Mg2YNi9 (R-3m)

The starting structure is a calculated one from the Materials Cloud three-dimensional crystals database, as copied in the data set Massive Atomic Diversity.

How was it computed?
Structure relaxed by PBEsol in our DFT code. Also run on that structure: mBEEF (VASP) and r2SCAN (VASP). Relaxed separately: the machine-learned potential PET-OMat-S.

Computing times, on virtual CPUs of a shared AMD EPYC server
Method | k-points | One run
PBEsol (our DFT code) | 8×8×8 | 68 s on 6 CPUs
mBEEF (VASP) | 8×8×8 | not given
r2SCAN (VASP) | 8×8×8 | not given
HISS (our DFT code) | 8×8×8 | 3.2 min on 16 CPUs
HSE06 (our DFT code) | 8×8×8 | 3.4 min on 16 CPUs
PET-OMat-S | n/a | under 1 s on 1 CPU
PBEsol+DMFT (w2dynamics) | 8×8×8 | not given
One run is the wall time to compute the 12-atom cell from scratch, at fixed geometry with those k-points, plus any analysis of its bands, orbitals and charges, which differs between methods. DMFT's k-points and times are for primitive cells, which can have fewer atoms, and one run covers its bands and all the iterations of its loop.

mBEEF is a meta-GGA that was fitted to molecules, solids and adsorption together. The density of states is a broadened average over interpolated bands, and can be 20% or more from the value at the Fermi level itself. The spins were started parallel, and another order may lie lower.

Where are the atoms?
The crystal is trigonal (R-3m). Its primitive cell in POSCAR format:
Mg2YNi9
1.0
-4.783 0 0
2.3915 -4.1422 0
2.3915 1.3807 7.7746
Mg Ni Y
2 9 1
Direct
0.2875 0.1437 0.4312
0.7125 0.8563 0.5688
0 0.5 0.5
0.6671 0.3335 0.0006
0.3329 0.6665 0.9994
0.3324 0.4146 0.747
0.6676 0.5854 0.253
0.3324 0.9178 0.747
0.6676 0.0822 0.253
0.8292 0.4146 0.747
0.1708 0.5854 0.253
0 0 0

What does the calculation predict?
Property | Method and value
Formation energy (eV/atom) | PBEsol gives −0.267, PET-OMat-S gives −0.277
Bulk modulus (GPa) | PET-OMat-S gives 137
Density of states within 0.4 eV of E_F (states/eV per atom) | PBEsol gives 1.07, mBEEF gives 0.83, r2SCAN gives 0.88

The hybrid HISS in our DFT code disagrees on the density of states within 0.4 eV of E_F, giving 0.24 states/eV per atom. The hybrid HSE06 in our DFT code disagrees on the density of states within 0.4 eV of E_F, giving 0.30 states/eV per atom.

What is known of its stability?
At 0 K, PET-OMat-S finds no imaginary vibration in a supercell of 48 atoms.